WZrTa2Ge2 (I4mm)

This crystal was modelled from HfZrTa2Ge2 (I4mm) by replacing Hf by W.

How was it computed?
Structure relaxed by r2SCAN in our DFT code. Relaxed separately: the hybrid HSE06 (our DFT code), the machine-learned potential PET-MAD-S 1.6 and r2SCAN-L (VASP).

Computing times, on virtual CPUs of a shared AMD EPYC server
Method | k-points | One run
r2SCAN (our DFT code) | 10×10×10 | 1.8 min on 1 CPU
r2SCAN (VASP) | 10×10×10 | not given
r2SCAN+SOC (our DFT code) | 10×10×10 | 2 min on 2 CPUs
r2SCAN-L (VASP) | 10×10×10 | not given
HSE06 (our DFT code) | 8×8×8 | 82 s on 6 CPUs
HSE12s (our DFT code) | 8×8×8 | 93 s on 6 CPUs
PET-MAD-S 1.6 | n/a | under 1 s on 1 CPU
One run is the wall time to compute the 6-atom cell from scratch, at fixed geometry with those k-points, plus any analysis of its bands, orbitals and charges, which differs between methods.

A machine-learned potential finds that this structure, once disturbed, distorts and gains at least 12 meV per atom. HSE06 tends to make a metal's bands too wide and its moments too large, so a GGA is often nearer to measurement. r2SCAN-L is an orbital-free form of r2SCAN, which takes the density's Laplacian in place of the kinetic energy density. The density of states is a broadened average over interpolated bands, and can be 20% or more from the value at the Fermi level itself.

Where are the atoms?
The crystal is tetragonal (I4mm). Its primitive cell in extended XYZ format, in Å:
6
Lattice="2.7187 0 2.7187 2.7187 0 -2.7187 -2.7187 7.1137 0" pbc="T T T"
Ge 0 6.593 0
Ge 0 2.618 0
Zr 2.719 2.106 0
W 2.719 7 0
Ta 1.359 4.641 1.359
Ta 1.359 4.641 -1.359

What is known of its stability?
At 0 K, r2SCAN finds no imaginary vibration at the zone centre, though PBEsol in our DFT code finds it unstable against strain.

What does the calculation predict?
Method | Formation energy (eV/atom) | Volume per atom (Å³) | Density of states at E_F (states/eV per atom) | Highest phonon at Γ (cm⁻¹)
r2SCAN | −0.244 | 17.53 | 0.52 | 280
HSE06 | −0.277 | 17.40 | 0.43 | n/a
PET-MAD-S 1.6 | −0.238 | 17.38 | n/a | 279
r2SCAN-L | −0.187 | 17.71 | 0.55 | n/a

It has no band gap in r2SCAN, and the states at the Fermi level are mainly W d, Ta d and Zr d. It has none in HSE06 or HSE12s either.